Relaxed structures: YGa2

In YGa2, every Ga atom was replaced by Si or Sb. Each began in the structure of YGa2, and the atoms and the lattice relaxed within its symmetry.

YGa2 (P6/mmm), relaxed in vdW-DF-cx (Quantum ESPRESSO):
{"group": "P6/mmm", "cell": {"a": 4.173, "c": 4.05}, "sites": [["Ga", "2d", "1/3", "2/3", 0.5], ["Y", "1a", 0, 0, 0]]}

YGa2 (P6/mmm), relaxed in vdW-DF2 (SIESTA):
{"group": "P6/mmm", "cell": {"a": 4.314, "c": 4.254}, "sites": [["Ga", "2d", "1/3", "2/3", 0.5], ["Y", "1a", 0, 0, 0]]}

YSi2 (P6/mmm), relaxed in vdW-DF-cx (Quantum ESPRESSO):
{"group": "P6/mmm", "cell": {"a": 4.098, "c": 3.894}, "sites": [["Si", "2d", "1/3", "2/3", 0.5], ["Y", "1a", 0, 0, 0]]}

YSi2 (P6/mmm), relaxed in revTPSS (VASP):
{"group": "P6/mmm", "cell": {"a": 4.071, "c": 3.909}, "sites": [["Si", "2d", "1/3", "2/3", 0.5], ["Y", "1a", 0, 0, 0]]}

YSi2 (P6/mmm), relaxed in vdW-DF2 (SIESTA):
{"group": "P6/mmm", "cell": {"a": 4.217, "c": 4.056}, "sites": [["Si", "2d", "1/3", "2/3", 0.5], ["Y", "1a", 0, 0, 0]]}

YSb2 (P6/mmm), unstable to distortion according to a learned potential, relaxed in PBEsol (VASP):
{"group": "P6/mmm", "cell": {"a": 5.345, "c": 3.167}, "sites": [["Sb", "2d", "1/3", "2/3", 0.5], ["Y", "1a", 0, 0, 0]]}

YSb2 (P6/mmm), unstable to distortion according to a learned potential, relaxed in revTPSS (VASP):
{"group": "P6/mmm", "cell": {"a": 5.339, "c": 3.198}, "sites": [["Sb", "2d", "1/3", "2/3", 0.5], ["Y", "1a", 0, 0, 0]]}

YSb2 (P6/mmm), unstable to distortion according to a learned potential, relaxed in vdW-DF2 (SIESTA):
{"group": "P6/mmm", "cell": {"a": 5.658, "c": 3.352}, "sites": [["Sb", "2d", "1/3", "2/3", 0.5], ["Y", "1a", 0, 0, 0]]}

YSi2 (P6/mmm), held on the lattice of YGa2, relaxed in revTPSS (VASP):
{"group": "P6/mmm", "cell": {"a": 4.165, "c": 4.046}, "sites": [["Si", "2d", "1/3", "2/3", 0.5], ["Y", "1a", 0, 0, 0]]}

YSi2 (P6/mmm), held on the lattice of YGa2, relaxed in vdW-DF2 (SIESTA):
{"group": "P6/mmm", "cell": {"a": 4.313, "c": 4.254}, "sites": [["Si", "2d", "1/3", "2/3", 0.5], ["Y", "1a", 0, 0, 0]]}
